Relaxed structures: KCl

In KCl, every K atom was replaced by Na, Rb or Cs. Each began in the structure of KCl, and the atoms and the lattice relaxed within its symmetry.

RbCl (Fm-3m), relaxed in LDA (CP2K):
{"group": "Fm-3m", "cell": {"a": 6.407}, "sites": [["Cl", "4b", 0, 0, 0.5], ["Rb", "4a", 0, 0, 0]]}

RbCl (Fm-3m), held on the lattice of KCl, relaxed in PBEsol (VASP):
{"group": "Fm-3m", "cell": {"a": 6.247}, "sites": [["Cl", "4b", 0, 0, 0.5], ["Rb", "4a", 0, 0, 0]]}

RbCl (Fm-3m), held on the lattice of KCl, relaxed in LDA (CP2K):
{"group": "Fm-3m", "cell": {"a": 6.097}, "sites": [["Cl", "4b", 0, 0, 0.5], ["Rb", "4a", 0, 0, 0]]}
